Relaxed structures: BN

Hydrostatic pressure was applied to BN. The atoms and the lattice relaxed at each pressure.

BN (F-43m), at 2 GPa, relaxed in PBEsol (Quantum ESPRESSO):
{"group": "F-43m", "cell": {"a": 3.601}, "sites": [["B", "4a", 0, 0, 0], ["N", "4d", 0.25, 0.25, 0.75]]}

BN (F-43m), at 2 GPa, relaxed in PBE (GPAW):
{"group": "F-43m", "cell": {"a": 3.616}, "sites": [["B", "4a", 0, 0, 0], ["N", "4d", 0.25, 0.25, 0.75]]}

BN (F-43m), at 2 GPa, relaxed in r2SCAN (VASP):
{"group": "F-43m", "cell": {"a": 3.607}, "sites": [["B", "4a", 0, 0, 0], ["N", "4d", 0.25, 0.25, 0.75]]}

BN (F-43m), at 4 GPa, relaxed in PBE (GPAW):
{"group": "F-43m", "cell": {"a": 3.61}, "sites": [["B", "4a", 0, 0, 0], ["N", "4d", 0.25, 0.25, 0.75]]}

BN (F-43m), at 6 GPa, relaxed in PBEsol (Quantum ESPRESSO):
{"group": "F-43m", "cell": {"a": 3.589}, "sites": [["B", "4a", 0, 0, 0], ["N", "4d", 0.25, 0.25, 0.75]]}

BN (F-43m), at 6 GPa, relaxed in r2SCAN (VASP):
{"group": "F-43m", "cell": {"a": 3.595}, "sites": [["B", "4a", 0, 0, 0], ["N", "4d", 0.25, 0.25, 0.75]]}

BN (F-43m), at 8 GPa, relaxed in PBE (GPAW):
{"group": "F-43m", "cell": {"a": 3.598}, "sites": [["B", "4a", 0, 0, 0], ["N", "4d", 0.25, 0.25, 0.75]]}
